Relaxed structures: Ge5Si3C2

The amount of Sb in Ge5Si3C2 was varied, by putting it in place of one Ge atom (site 1 of 5) in cells of 20 and 10 atoms. In each cell the atoms and the lattice relaxed.

Ge5Si3C2 (Cm), relaxed in r2SCAN (VASP):
{"group": "Cm", "cell": {"a": 19.016, "b": 3.615, "c": 5.134, "beta": 105.35}, "sites": [["C", "2a", 0.215, 0.5, 0.5077], ["C", "2a", 0.2823, 0.5, 0.7628], ["Ge", "2a", 0.0081, 0.5, 0.2828], ["Ge", "2a", 0.1093, 0, 0.8761], ["Ge", "2a", 0.2109, 0, 0.2768], ["Ge", "2a", 0.3753, 0.5, 0.6311], ["Ge", "2a", 0.4921, 0.5, 0.9712], ["Si", "2a", 0.1246, 0.5, 0.6079], ["Si", "2a", 0.2922, 0, 0.9748], ["Si", "2a", 0.3902, 0, 0.3588]]}

Ge5Si3C2 (Cm), relaxed in PBE (GPAW):
{"group": "Cm", "cell": {"a": 19.219, "b": 3.654, "c": 5.18, "beta": 105.27}, "sites": [["C", "2a", 0.216, 0.5, 0.511], ["C", "2a", 0.2814, 0.5, 0.7614], ["Ge", "2a", 0.0084, 0.5, 0.2845], ["Ge", "2a", 0.11, 0, 0.8783], ["Ge", "2a", 0.2119, 0, 0.2812], ["Ge", "2a", 0.3743, 0.5, 0.6291], ["Ge", "2a", 0.4915, 0.5, 0.9696], ["Si", "2a", 0.1255, 0.5, 0.6087], ["Si", "2a", 0.2917, 0, 0.9712], ["Si", "2a", 0.3893, 0, 0.3551]]}

Sb substituting for Ge (site 1 of 5) in Ge5Si3C2 (Cm), 10% Sb, relaxed in r2SCAN (VASP):
20
Lattice="-1.3676 -3.7173 4.8911 1.369 -3.7181 -4.8913 9.583 1.8569 0.0981" pbc="T T T"
Sb 1.463 -3.722 -4.719
Ge 8.467 -1.864 -4.222
C 5.265 -3.728 -3.693
Ge 3.383 -3.722 -2.923
Si 8.01 -3.744 -2.908
C 6.162 -3.733 -2.404
Si 2.668 -5.606 -1.701
Si 2.659 -1.832 -1.713
Ge 9.86 -3.614 -1.356
Ge 9.846 -0.106 -1.37
Ge 5.905 -1.853 -1.344
Ge 0.098 -3.713 0.148
Si 3.963 -5.584 0.243
Si 3.972 -1.852 0.22
Ge 7.29 -1.857 0.664
C 3.859 -3.708 1.181
Ge 1.901 -3.715 1.82
Si 6.619 -3.695 1.965
C 4.762 -3.707 2.466
Ge 4.483 -1.867 3.506

Sb substituting for Ge (site 1 of 5) in Ge5Si3C2 (Cm), 10% Sb, relaxed in PBE (GPAW):
20
Lattice="-1.3803 -3.747 4.9342 1.3816 -3.7491 -4.9354 9.6821 1.8722 0.1022" pbc="T T T"
Sb 1.477 -3.755 -4.748
C 5.333 -3.761 -3.722
Ge 3.428 -3.752 -2.944
Si 8.077 -3.778 -2.93
C 6.211 -3.765 -2.441
Si 2.711 -5.654 -1.694
Si 2.701 -1.842 -1.708
Ge 9.965 -3.646 -1.375
Ge 5.95 -1.869 -1.382
Ge 9.95 -0.106 -1.391
Ge 0.103 -3.744 0.161
Si 4.02 -1.866 0.244
Si 4.01 -5.63 0.272
Ge 7.161 -5.627 0.665
Ge 7.354 -1.871 0.654
C 3.915 -3.735 1.196
Ge 1.94 -3.742 1.841
Si 6.672 -3.722 1.985
C 4.799 -3.735 2.473
Ge 4.511 -1.883 3.515

Sb substituting for Ge (site 1 of 5) in Ge5Si3C2 (Cm), 20% Sb, relaxed in r2SCAN (VASP):
10
Lattice="0 3.7642 0 -1.3567 0 4.8437 9.77 -1.8821 0.1705" pbc="T T T"
Sb 0.062 0 0.203
Si 4.084 1.882 0.32
Ge 7.194 1.882 0.681
C 4 0 1.207
Ge 2.091 0 1.939
Si 6.73 0 2.011
C 4.871 0 2.507
Si 1.431 1.882 3.217
Ge 8.731 0 3.458
Ge 4.568 1.882 3.472

Sb substituting for Ge (site 1 of 5) in Ge5Si3C2 (Cm), 20% Sb, relaxed in PBE (GPAW):
10
Lattice="0 3.7962 0 -1.3712 0 4.887 9.8606 -1.8981 0.1681" pbc="T T T"
Sb 0.061 0 0.209
Si 4.128 1.898 0.347
Ge 7.251 1.898 0.678
C 4.054 0 1.219
Ge 2.118 0 1.952
Si 6.777 0 2.033
C 4.9 0 2.512
Si 1.463 1.898 3.262
Ge 8.817 0 3.477
Ge 4.591 1.898 3.479
